Tl2ZnCrF7 (Ima2)

The starting structure is that of Na2MgAlF7 (Ima2), with Al replaced by Cr, Na replaced by Tl, and Mg replaced by Zn.

Method
VASP relaxed the atoms and the lattice in PBE+U, with PBE PAW potentials (F, Cr_pv, Zn, Tl_d), a 520 eV cutoff, Gaussian smearing of 0.05 eV, U = 3.7 eV on Cr d and 4×4×4 k-points along the computed cell's own vectors. r2SCAN was run once at that geometry, with no U, from the same starting spins. Its potential for Cr has the 3p shell in the core. The spins are collinear and spin–orbit coupling is left out, so no moment has an orbital part. An atom's moment is the part within a sphere round it, so the atoms' moments needn't add up to the cell's. In a test, such moments on V to Ni lay typically 0.2 to 0.4 μB from measured ordered moments. In a test, a search of spin orders like the one below ended with antiparallel spins for three in four known antiferromagnets, and with parallel ones for seven in eight ferromagnets.

Computing times, on virtual CPUs of a shared Intel Xeon server
Method | k-points | Work | Runs | Total CPU time
PBE+U (VASP) | 4×4×4 | 1 cell of 22 atoms, relaxed | 3 | 2.4 h
r2SCAN (VASP) | 4×4×4 | 1 cell of 22 atoms, fixed geometry | 1 | 2.7 h
A total includes any relaxation, mostly from another method's geometry, and further runs for band edges, spin states, other properties or references, whose cells and meshes can differ.

The PBE+U formation energy is against the pure elements, each relaxed by the same method but with no U on Cr. It includes the fitted corrections of Wang et al. (2021) that the Materials Project uses: −0.462 eV for each F and −1.999 eV for each Cr. In a test on known compounds, such values lay typically 0.05 eV per atom from measured enthalpies, and over 0.18 in one case of ten. It doesn't show whether the crystal is stable against other compounds.

Structure
The crystal is orthorhombic, Ima2 (No. 46), with a = 10.857 Å, b = 8.471 Å, c = 7.750 Å. These and the sites are of the conventional cell, and the computed one has 22 atoms.

Element | Site | Position | Spin moment in PBE+U (μB) | Spin moment in r2SCAN (μB)
F | 8c | 0.1136, 0.0810, 0.4100 | 0.00 | 0.01
F | 8c | 0.1130, 0.4203, 0.2711 | 0.00 | 0.01
F | 4b | 1/4, 0.1635, 0.0911 | 0.00 | 0.00
F | 8c | 0.0857, 0.6993, 0.0885 | 0.00 | 0.01
Cr | 4a | 0, 0, 0.5906 | 2.92 | 2.87
Zn | 4b | 1/4, 0.2542, 0.3394 | 0.00 | 0.00
Tl | 4b | 3/4, 0.2044, 0.3338 | 0.00 | 0.00
Tl | 4a | 0, 0, 0.0811 | 0.00 | 0.00

Results
Property | Method and value
Net spin moment of the 22-atom cell | PBE+U gives 6.00 μB, r2SCAN gives 6.00 μB
Formation energy | PBE+U gives −2.586 eV/atom
Volume | PBE+U gives 16.20 Å³ per atom

In PBE+U the state given has parallel spins, and a gap at the computed k-points. Its spins started with sizes of 4 μB on Cr. The crystal was first relaxed from a start with parallel spins, and one other pattern of signs was then tried at that geometry. The first state is the one given. The other had antiparallel spins that cancel, and lay within 1 meV per atom of Cr of it, above or below. So small a difference leaves the true order open. The relaxation kept the symmetry of the atoms and their starting spins. Any distortions of under 0.02 Å were then averaged out.